Relaxed structures: MgCd2SSe2

Films of MgCd2SSe2 were cut with (001), (010) or (100) faces. Each has the bulk's composition, and bare surfaces. Indices refer to the conventional cell of the ordered crystal (Immm). The in-plane lattice was held at the bulk's, and all atoms relaxed.

MgCd2SSe2 (Immm), relaxed in HSE06 (VASP):
{"group": "Immm", "cell": {"a": 3.918, "b": 5.536, "c": 11.796}, "sites": [["Cd", "4i", 0, 0, 0.1599], ["Mg", "2c", 0, 0, 0.5], ["S", "2b", 0, 0.5, 0.5], ["Se", "4j", 0, 0.5, 0.1611]]}

The (001) surface of MgCd2SSe2 (Immm), 11.7 Å film, relaxed in HSE06 (VASP):
12
Lattice="5.5359 0 0 0 3.9178 0 0 0 22.6605" pbc="T T F"
Se 0 1.959 6.377
Cd 2.768 1.959 6.729
Mg 0 0 8.13
S 2.768 0 8.399
Se 0 1.959 10.23
Cd 2.768 1.959 10.443
Cd 0 0 12.217
Se 2.768 0 12.431
S 0 1.959 14.261
Mg 2.768 1.959 14.531
Cd 0 0 15.932
Se 2.768 0 16.284

The (001) surface of MgCd2SSe2 (Immm), 11.7 Å film, relaxed in PBEsol (VASP):
12
Lattice="5.4965 0 0 0 3.8962 0 0 0 22.6605" pbc="T T F"
Se 0 1.948 6.411
Cd 2.748 1.948 6.757
Mg 0 0 8.176
S 2.748 0 8.435
Se 0 1.948 10.251
Cd 2.748 1.948 10.433
Cd 0 0 12.227
Se 2.748 0 12.409
S 0 1.948 14.226
Mg 2.748 1.948 14.484
Cd 0 0 15.904
Se 2.748 0 16.249

The (001) surface of MgCd2SSe2 (Immm), 11.7 Å film, relaxed in r2SCAN (VASP):
12
Lattice="5.5408 0 0 0 3.922 0 0 0 22.6605" pbc="T T F"
Se 0 1.961 6.395
Cd 2.77 1.961 6.711
Mg 0 0 8.154
S 2.77 0 8.399
Se 0 1.961 10.238
Cd 2.77 1.961 10.423
Cd 0 0 12.237
Se 2.77 0 12.422
S 0 1.961 14.262
Mg 2.77 1.961 14.506
Cd 0 0 15.95
Se 2.77 0 16.265

The (010) surface of MgCd2SSe2 (Immm), 11.0 Å film, relaxed in HSE06 (VASP):
24
Lattice="11.7961 0 0 0 3.9178 0 0 0 21.245" pbc="T T F"
Se 1.928 0 6.323
Se 9.868 0 6.323
S 5.898 0 6.511
Cd 3.991 1.959 6.608
Cd 7.805 1.959 6.608
Mg 0 1.959 6.742
Cd 1.92 0 9.088
Mg 5.898 0 9.144
Cd 9.876 0 9.088
S 0 1.959 9.23
Se 4.008 1.959 9.325
Se 7.788 1.959 9.325
Se 1.89 0 11.92
Se 9.906 0 11.92
S 5.898 0 12.015
Mg 0 1.959 12.101
Cd 3.978 1.959 12.157
Cd 7.818 1.959 12.157
Mg 5.898 0 14.503
Cd 1.907 0 14.637
Cd 9.889 0 14.637
S 0 1.959 14.734
Se 3.97 1.959 14.922
Se 7.826 1.959 14.922

The (010) surface of MgCd2SSe2 (Immm), 11.0 Å film, relaxed in PBEsol (VASP):
24
Lattice="11.7017 0 0 0 3.8962 0 0 0 21.245" pbc="T T F"
Se 1.928 0 6.34
Se 9.773 0 6.34
S 5.851 0 6.547
Cd 3.969 1.948 6.647
Cd 7.733 1.948 6.647
Mg 0 1.948 6.767
Cd 1.904 0 9.086
Cd 9.798 0 9.086
Mg 5.851 0 9.181
S 0 1.948 9.262
Se 3.953 1.948 9.346
Se 7.749 1.948 9.346
Se 1.898 0 11.899
Se 9.803 0 11.899
S 5.851 0 11.983
Mg 0 1.948 12.064
Cd 3.947 1.948 12.159
Cd 7.755 1.948 12.159
Mg 5.851 0 14.478
Cd 1.882 0 14.598
Cd 9.82 0 14.598
S 0 1.948 14.698
Se 3.922 1.948 14.905
Se 7.779 1.948 14.905

The (010) surface of MgCd2SSe2 (Immm), 11.0 Å film, relaxed in r2SCAN (VASP):
24
Lattice="11.8007 0 0 0 3.922 0 0 0 21.245" pbc="T T F"
Se 1.93 0 6.318
Se 9.871 0 6.318
S 5.9 0 6.512
Cd 3.993 1.961 6.6
Cd 7.808 1.961 6.6
Mg 0 1.961 6.731
Cd 1.924 0 9.091
Cd 9.877 0 9.091
Mg 5.9 0 9.161
S 0 1.961 9.226
Se 4.008 1.961 9.323
Se 7.792 1.961 9.323
Se 1.892 0 11.922
Se 9.909 0 11.922
S 5.9 0 12.019
Mg 0 1.961 12.084
Cd 3.977 1.961 12.154
Cd 7.824 1.961 12.154
Mg 5.9 0 14.514
Cd 1.907 0 14.645
Cd 9.893 0 14.645
S 0 1.961 14.733
Se 3.971 1.961 14.927
Se 7.83 1.961 14.927

The (100) surface of MgCd2SSe2 (Immm), 7.8 Å film, relaxed in HSE06 (VASP):
24
Lattice="11.7961 0 0 0 5.5359 0 0 0 18.8442" pbc="T T F"
S 0 0 6.175
Se 4.068 0 6.384
Se 7.728 0 6.384
Mg 0 2.768 6.713
Cd 4.051 2.768 6.911
Cd 7.746 2.768 6.911
Cd 1.881 0 7.869
Cd 9.916 0 7.869
Mg 5.898 0 8.275
Se 1.871 2.768 8.42
Se 9.925 2.768 8.42
S 5.898 2.768 8.63
S 0 0 10.214
Se 4.027 0 10.424
Se 7.769 0 10.424
Mg 0 2.768 10.57
Cd 4.017 2.768 10.975
Cd 7.779 2.768 10.975
Cd 1.847 0 11.933
Cd 9.949 0 11.933
Mg 5.898 0 12.131
Se 1.83 2.768 12.46
Se 9.966 2.768 12.46
S 5.898 2.768 12.67

The (100) surface of MgCd2SSe2 (Immm), 7.8 Å film, relaxed in PBEsol (VASP):
24
Lattice="11.7017 0 0 0 5.4965 0 0 0 18.8442" pbc="T T F"
S 0 0 6.267
Se 4.014 0 6.396
Se 7.688 0 6.396
Mg 0 2.748 6.753
Cd 4.03 2.748 6.893
Cd 7.672 2.748 6.893
Cd 1.882 0 7.965
Cd 9.82 0 7.965
Mg 5.851 0 8.28
Se 1.894 2.748 8.464
Se 9.808 2.748 8.464
S 5.851 2.748 8.646
S 0 0 10.198
Se 3.957 0 10.38
Se 7.745 0 10.38
Mg 0 2.748 10.565
Cd 3.969 2.748 10.879
Cd 7.733 2.748 10.879
Cd 1.821 0 11.951
Cd 9.881 0 11.951
Mg 5.851 0 12.091
Se 1.837 2.748 12.449
Se 9.865 2.748 12.449
S 5.851 2.748 12.577

The (100) surface of MgCd2SSe2 (Immm), 7.8 Å film, relaxed in r2SCAN (VASP):
24
Lattice="11.8007 0 0 0 5.5408 0 0 0 18.8442" pbc="T T F"
S 0 0 6.23
Se 4.055 0 6.394
Se 7.746 0 6.394
Mg 0 2.77 6.73
Cd 4.05 2.77 6.872
Cd 7.751 2.77 6.872
Cd 1.89 0 7.941
Cd 9.911 0 7.941
Mg 5.9 0 8.276
Se 1.888 2.77 8.431
Se 9.913 2.77 8.431
S 5.9 2.77 8.611
S 0 0 10.233
Se 4.013 0 10.413
Se 7.788 0 10.413
Mg 0 2.77 10.568
Cd 4.011 2.77 10.903
Cd 7.79 2.77 10.903
Cd 1.85 0 11.972
Cd 9.95 0 11.972
Mg 5.9 0 12.114
Se 1.846 2.77 12.45
Se 9.955 2.77 12.45
S 5.9 2.77 12.615
